Computed properties of VCu3 (Pmmn)

VCu3 was modelled from VAu3 (P4/mmm) by replacing Au by Cu, then relaxing it anew from a structure of space group Pmmn.

Method
Our DFT code relaxed the cell in r2SCAN, with our DFT code's soft PAW datasets, plane waves to 500 eV, Gaussian smearing of 0.1 eV. That geometry also served for BLYP+SOC (VASP). A copy was also relaxed with the hybrid HSE06 (our DFT code) and PBEsol (our DFT code).

Computing times, on virtual CPUs of a shared AMD EPYC server
Method | k-points | One run
r2SCAN (our DFT code) | 9×7×9 | 63 s on 1 CPU
r2SCAN (GPAW) | 9×7×9 | not given
PBEsol (our DFT code) | 9×7×9 | 56 s on 1 CPU
BLYP+SOC (VASP) | 9×7×9 | not given
OFR2 (VASP) | 9×7×9 | not given
r2SCAN (our DFT code, second run) | 9×7×9 | 35 s on 1 CPU
HSE06 (our DFT code) | 7×6×7 | 48 s on 6 CPUs
One run is the wall time to compute the 8-atom cell from scratch, at fixed geometry with those k-points, plus any analysis of its bands, orbitals and charges, which differs between methods.

HSE06 tends to make a metal's bands too wide and its moments too large, so a GGA is often nearer to measurement. The density of states is a broadened average over interpolated bands, and can be 20% or more from the value at the Fermi level itself.

Structure
The crystal is orthorhombic (Pmmn). Its primitive cell in JSON:
{"lattice_angstrom": [[4.1642, 0.0, 0.0], [0.0, 5.3998, 0.0], [0.0, 0.0, 4.2334]], "species": ["V", "V", "Cu", "Cu", "Cu", "Cu", "Cu", "Cu"], "fractional": [[0.5, 0.5, 0.1833], [0.0, 0.0, 0.8167], [0.5, 0.0, 0.1861], [0.0, 0.5, 0.8139], [0.5, 0.2495, 0.6821], [0.0, 0.2505, 0.3179], [0.5, 0.7505, 0.6821], [0.0, 0.7495, 0.3179]]}

Properties
Formation energy (eV/atom): r2SCAN gives 0.152, HSE06 gives 0.266, PBEsol gives 0.138
Volume per atom (Å³): r2SCAN gives 11.90, HSE06 gives 12.09, PBEsol gives 11.76
Density of states at E_F (states/eV per atom): r2SCAN gives 0.50, HSE06 gives 0.30, PBEsol gives 0.54, BLYP+SOC gives 0.57
Highest phonon at Γ (cm⁻¹): PBEsol gives 284

It has no band gap in r2SCAN, and the states at the Fermi level are mainly V d. It has none in HSE06 either.

Stability
At 0 K, PBEsol finds no imaginary vibration at the zone centre. In r2SCAN another structure, of space group P4/mmm, lies 90 meV/atom lower.